Relaxed structures: Pb2SSe

In Pb2SSe, one S atom in 7 was replaced by As or Bi. All runs used one cell of 28 atoms, in which the atoms and the lattice relaxed.

As substituting for S in Pb2SSe (R-3m), 1 in 7, relaxed in PBEsol (VASP):
{"group": "R-3", "cell": {"a": 11.238, "c": 20.751}, "sites": [["As", "3a", 0, 0, 0], ["Pb", "6c", 0, 0, 0.2534], ["Pb", "18f", 0.0462, 0.8102, 0.9196], ["Pb", "18f", 0.047, 0.8091, 0.4131], ["S", "18f", 0.0465, 0.8094, 0.6662], ["Se", "3b", 0, 0, 0.5], ["Se", "18f", 0.0493, 0.8116, 0.1666]]}

Bi substituting for S in Pb2SSe (R-3m), 1 in 7, relaxed in PBEsol (VASP):
{"group": "R-3", "cell": {"a": 11.294, "c": 20.924}, "sites": [["Bi", "3b", 0, 0, 0.5], ["Pb", "6c", 0, 0, 0.2471], ["Pb", "18f", 0.0451, 0.2363, 0.9132], ["Pb", "18f", 0.0505, 0.2512, 0.4173], ["S", "18f", 0.0429, 0.2343, 0.1658], ["Se", "3a", 0, 0, 0], ["Se", "18f", 0.0541, 0.2366, 0.6651]]}
